Relaxed structures: SrCaSc4O8

Biaxial strain was applied to SrCaSc4O8 in the (110) plane. Positive strain is tensile. The atoms and the rest of the lattice relaxed, so that the only stress is the imposed one.

SrCaSc4O8 (F-43m), relaxed in HSE06:
{"group": "F-43m", "cell": {"a": 9.154}, "sites": [["Ca", "4b", 0, 0, 0.5], ["O", "16e", 0.1048, 0.1048, 0.1048], ["O", "16e", 0.1412, 0.1412, 0.6412], ["Sc", "16e", 0.1246, 0.1246, 0.8754], ["Sr", "4c", 0.25, 0.25, 0.25]]}

SrCaSc4O8 (F-43m), +0.75% biaxial strain in the (110) plane, relaxed in HSE06:
{"group": "Imm2", "cell": {"a": 6.43, "b": 6.522, "c": 9.223}, "sites": [["Ca", "2a", 0, 0, 0.5013], ["O", "4c", 0.2109, 0, 0.8958], ["O", "4c", 0.2181, 0.5, 0.8585], ["O", "4d", 0, 0.2094, 0.1038], ["O", "4d", 0, 0.2821, 0.6425], ["Sc", "4c", 0.2493, 0, 0.1245], ["Sc", "4d", 0, 0.249, 0.8755], ["Sr", "2b", 0, 0.5, 0.2476]]}

SrCaSc4O8 (F-43m), +0.75% biaxial strain in the (110) plane, relaxed in PBEsol:
{"group": "Imm2", "cell": {"a": 6.401, "b": 6.494, "c": 9.183}, "sites": [["Ca", "2a", 0, 0, 0.4986], ["O", "4c", 0.2112, 0, 0.1042], ["O", "4c", 0.2186, 0.5, 0.1413], ["O", "4d", 0, 0.2096, 0.8962], ["O", "4d", 0, 0.2815, 0.3577], ["Sc", "4c", 0.2494, 0, 0.8755], ["Sc", "4d", 0, 0.2491, 0.1246], ["Sr", "2b", 0, 0.5, 0.7525]]}

SrCaSc4O8 (F-43m), +0.75% biaxial strain in the (110) plane, relaxed in r2SCAN:
{"group": "Imm2", "cell": {"a": 6.436, "b": 6.529, "c": 9.233}, "sites": [["Ca", "2a", 0, 0, 0.4986], ["O", "4c", 0.2109, 0, 0.1041], ["O", "4c", 0.2184, 0.5, 0.1414], ["O", "4d", 0, 0.2093, 0.8963], ["O", "4d", 0, 0.2818, 0.3575], ["Sc", "4c", 0.2493, 0, 0.8755], ["Sc", "4d", 0, 0.249, 0.1245], ["Sr", "2b", 0, 0.5, 0.7526]]}

SrCaSc4O8 (F-43m), +1.5% biaxial strain in the (110) plane, relaxed in HSE06:
{"group": "Imm2", "cell": {"a": 6.39, "b": 6.57, "c": 9.291}, "sites": [["Ca", "2a", 0, 0, 0.4975], ["O", "4c", 0.2122, 0, 0.1037], ["O", "4c", 0.2187, 0.5, 0.1418], ["O", "4d", 0, 0.2093, 0.8971], ["O", "4d", 0, 0.2819, 0.3563], ["Sc", "4c", 0.2494, 0, 0.8756], ["Sc", "4d", 0, 0.2489, 0.1244], ["Sr", "2b", 0, 0.5, 0.7546]]}

SrCaSc4O8 (F-43m), +1.5% biaxial strain in the (110) plane, relaxed in PBEsol:
{"group": "Imm2", "cell": {"a": 6.359, "b": 6.542, "c": 9.252}, "sites": [["Ca", "2a", 0, 0, 0.5026], ["O", "4c", 0.2125, 0, 0.8963], ["O", "4c", 0.2192, 0.5, 0.8584], ["O", "4d", 0, 0.2095, 0.1029], ["O", "4d", 0, 0.2812, 0.6436], ["Sc", "4c", 0.2495, 0, 0.1244], ["Sc", "4d", 0, 0.249, 0.8755], ["Sr", "2b", 0, 0.5, 0.2452]]}

SrCaSc4O8 (F-43m), +1.5% biaxial strain in the (110) plane, relaxed in r2SCAN:
{"group": "Imm2", "cell": {"a": 6.394, "b": 6.577, "c": 9.302}, "sites": [["Ca", "2a", 0, 0, 0.5026], ["O", "4c", 0.2122, 0, 0.8965], ["O", "4c", 0.219, 0.5, 0.8583], ["O", "4d", 0, 0.2091, 0.1027], ["O", "4d", 0, 0.2814, 0.6437], ["Sc", "4c", 0.2494, 0, 0.1244], ["Sc", "4d", 0, 0.2489, 0.8755], ["Sr", "2b", 0, 0.5, 0.2451]]}

SrCaSc4O8 (F-43m), +2.25% biaxial strain in the (110) plane, relaxed in HSE06:
{"group": "Imm2", "cell": {"a": 6.353, "b": 6.619, "c": 9.36}, "sites": [["Ca", "2a", 0, 0, 0.4965], ["O", "4c", 0.2133, 0, 0.1032], ["O", "4c", 0.2193, 0.5, 0.1419], ["O", "4d", 0, 0.2091, 0.898], ["O", "4d", 0, 0.2817, 0.3552], ["Sc", "4c", 0.2495, 0, 0.8758], ["Sc", "4d", 0, 0.2489, 0.1244], ["Sr", "2b", 0, 0.5, 0.7565]]}

SrCaSc4O8 (F-43m), +2.25% biaxial strain in the (110) plane, relaxed in PBEsol:
{"group": "Imm2", "cell": {"a": 6.319, "b": 6.59, "c": 9.32}, "sites": [["Ca", "2a", 0, 0, 0.4963], ["O", "4c", 0.2137, 0, 0.1031], ["O", "4c", 0.2198, 0.5, 0.1419], ["O", "4d", 0, 0.2094, 0.898], ["O", "4d", 0, 0.2809, 0.3552], ["Sc", "4c", 0.2496, 0, 0.8757], ["Sc", "4d", 0, 0.249, 0.1245], ["Sr", "2b", 0, 0.5, 0.7568]]}

SrCaSc4O8 (F-43m), +2.25% biaxial strain in the (110) plane, relaxed in r2SCAN:
{"group": "Imm2", "cell": {"a": 6.354, "b": 6.626, "c": 9.37}, "sites": [["Ca", "2a", 0, 0, 0.4963], ["O", "4c", 0.2135, 0, 0.103], ["O", "4c", 0.2196, 0.5, 0.1419], ["O", "4d", 0, 0.2089, 0.8982], ["O", "4d", 0, 0.2812, 0.3551], ["Sc", "4c", 0.2495, 0, 0.8758], ["Sc", "4d", 0, 0.2489, 0.1244], ["Sr", "2b", 0, 0.5, 0.7569]]}

SrCaSc4O8 (F-43m), +2.25% biaxial strain in the (110) plane, other dimensions held, relaxed in HSE06:
{"group": "Imm2", "cell": {"a": 6.473, "b": 6.619, "c": 9.36}, "sites": [["Ca", "2a", 0, 0, 0.4982], ["O", "4c", 0.2109, 0, 0.1037], ["O", "4c", 0.2177, 0.5, 0.1419], ["O", "4d", 0, 0.2086, 0.897], ["O", "4d", 0, 0.283, 0.3564], ["Sc", "4c", 0.2492, 0, 0.8757], ["Sc", "4d", 0, 0.2489, 0.1244], ["Sr", "2b", 0, 0.5, 0.7536]]}

SrCaSc4O8 (F-43m), +2.25% biaxial strain in the (110) plane, other dimensions held, relaxed in PBEsol:
{"group": "Imm2", "cell": {"a": 6.445, "b": 6.59, "c": 9.32}, "sites": [["Ca", "2a", 0, 0, 0.4981], ["O", "4c", 0.2111, 0, 0.1037], ["O", "4c", 0.2181, 0.5, 0.1417], ["O", "4d", 0, 0.2088, 0.897], ["O", "4d", 0, 0.2824, 0.3566], ["Sc", "4c", 0.2493, 0, 0.8757], ["Sc", "4d", 0, 0.249, 0.1244], ["Sr", "2b", 0, 0.5, 0.7536]]}

SrCaSc4O8 (F-43m), +2.25% biaxial strain in the (110) plane, other dimensions held, relaxed in r2SCAN:
{"group": "Imm2", "cell": {"a": 6.48, "b": 6.626, "c": 9.37}, "sites": [["Ca", "2a", 0, 0, 0.4981], ["O", "4c", 0.2109, 0, 0.1036], ["O", "4c", 0.2179, 0.5, 0.1418], ["O", "4d", 0, 0.2084, 0.8971], ["O", "4d", 0, 0.2826, 0.3565], ["Sc", "4c", 0.2492, 0, 0.8757], ["Sc", "4d", 0, 0.2489, 0.1244], ["Sr", "2b", 0, 0.5, 0.7537]]}
